Relaxed structures: MgLa4Zn

In MgLa4Zn, every Zn atom was replaced by Al, Cu or Ga. Each began in the structure of MgLa4Zn, and the atoms and the lattice relaxed within its symmetry.

MgLa4Zn (P4/mmm), relaxed in PBEsol (our DFT code):
{"group": "P4/mmm", "cell": {"a": 3.838, "c": 11.951}, "sites": [["La", "2g", 0, 0, 0.3599], ["La", "2h", 0.5, 0.5, 0.1646], ["Mg", "1a", 0, 0, 0], ["Zn", "1d", 0.5, 0.5, 0.5]]}

MgLa4Zn (P4/mmm), relaxed in AM05 (VASP):
{"group": "P4/mmm", "cell": {"a": 3.847, "c": 12.057}, "sites": [["La", "2g", 0, 0, 0.3604], ["La", "2h", 0.5, 0.5, 0.1634], ["Mg", "1a", 0, 0, 0], ["Zn", "1d", 0.5, 0.5, 0.5]]}

MgLa4Zn (P4/mmm), relaxed in BEEF-vdW (VASP):
{"group": "P4/mmm", "cell": {"a": 3.919, "c": 12.552}, "sites": [["La", "2g", 0, 0, 0.3594], ["La", "2h", 0.5, 0.5, 0.1579], ["Mg", "1a", 0, 0, 0], ["Zn", "1d", 0.5, 0.5, 0.5]]}

MgLa4Zn (P4/mmm), relaxed in r2SCAN+D4 (our DFT code):
{"group": "P4/mmm", "cell": {"a": 3.913, "c": 12.121}, "sites": [["La", "2g", 0, 0, 0.3611], ["La", "2h", 0.5, 0.5, 0.1611], ["Mg", "1a", 0, 0, 0], ["Zn", "1d", 0.5, 0.5, 0.5]]}

MgLa4Al (P4/mmm), relaxed in PBEsol (our DFT code):
{"group": "P4/mmm", "cell": {"a": 3.928, "c": 11.606}, "sites": [["Al", "1d", 0.5, 0.5, 0.5], ["La", "2g", 0, 0, 0.3589], ["La", "2h", 0.5, 0.5, 0.1642], ["Mg", "1a", 0, 0, 0]]}

MgLa4Al (P4/mmm), relaxed in BEEF-vdW (VASP):
{"group": "P4/mmm", "cell": {"a": 3.989, "c": 12.076}, "sites": [["Al", "1d", 0.5, 0.5, 0.5], ["La", "2g", 0, 0, 0.3596], ["La", "2h", 0.5, 0.5, 0.1601], ["Mg", "1a", 0, 0, 0]]}

MgLa4Al (P4/mmm), relaxed in r2SCAN+D4 (our DFT code):
{"group": "P4/mmm", "cell": {"a": 4.0, "c": 11.757}, "sites": [["Al", "1d", 0.5, 0.5, 0.5], ["La", "2g", 0, 0, 0.3596], ["La", "2h", 0.5, 0.5, 0.1622], ["Mg", "1a", 0, 0, 0]]}

MgLa4Cu (P4/mmm), relaxed in PBEsol (our DFT code):
{"group": "P4/mmm", "cell": {"a": 3.712, "c": 12.31}, "sites": [["Cu", "1d", 0.5, 0.5, 0.5], ["La", "2g", 0, 0, 0.3642], ["La", "2h", 0.5, 0.5, 0.1728], ["Mg", "1a", 0, 0, 0]]}

MgLa4Cu (P4/mmm), relaxed in BEEF-vdW (VASP):
{"group": "P4/mmm", "cell": {"a": 3.829, "c": 12.792}, "sites": [["Cu", "1d", 0.5, 0.5, 0.5], ["La", "2g", 0, 0, 0.3646], ["La", "2h", 0.5, 0.5, 0.1641], ["Mg", "1a", 0, 0, 0]]}

MgLa4Cu (P4/mmm), relaxed in r2SCAN+D4 (our DFT code):
{"group": "P4/mmm", "cell": {"a": 3.786, "c": 12.493}, "sites": [["Cu", "1d", 0.5, 0.5, 0.5], ["La", "2g", 0, 0, 0.3651], ["La", "2h", 0.5, 0.5, 0.1697], ["Mg", "1a", 0, 0, 0]]}

MgLa4Ga (P4/mmm), relaxed in PBEsol (our DFT code):
{"group": "P4/mmm", "cell": {"a": 3.906, "c": 11.575}, "sites": [["Ga", "1d", 0.5, 0.5, 0.5], ["La", "2g", 0, 0, 0.363], ["La", "2h", 0.5, 0.5, 0.1659], ["Mg", "1a", 0, 0, 0]]}

MgLa4Ga (P4/mmm), relaxed in AM05 (VASP):
{"group": "P4/mmm", "cell": {"a": 3.905, "c": 11.717}, "sites": [["Ga", "1d", 0.5, 0.5, 0.5], ["La", "2g", 0, 0, 0.3635], ["La", "2h", 0.5, 0.5, 0.1649], ["Mg", "1a", 0, 0, 0]]}

MgLa4Ga (P4/mmm), relaxed in BEEF-vdW (VASP):
{"group": "P4/mmm", "cell": {"a": 3.967, "c": 12.181}, "sites": [["Ga", "1d", 0.5, 0.5, 0.5], ["La", "2g", 0, 0, 0.3628], ["La", "2h", 0.5, 0.5, 0.1604], ["Mg", "1a", 0, 0, 0]]}

MgLa4Ga (P4/mmm), relaxed in r2SCAN+D4 (our DFT code):
{"group": "P4/mmm", "cell": {"a": 3.968, "c": 11.804}, "sites": [["Ga", "1d", 0.5, 0.5, 0.5], ["La", "2g", 0, 0, 0.3637], ["La", "2h", 0.5, 0.5, 0.163], ["Mg", "1a", 0, 0, 0]]}
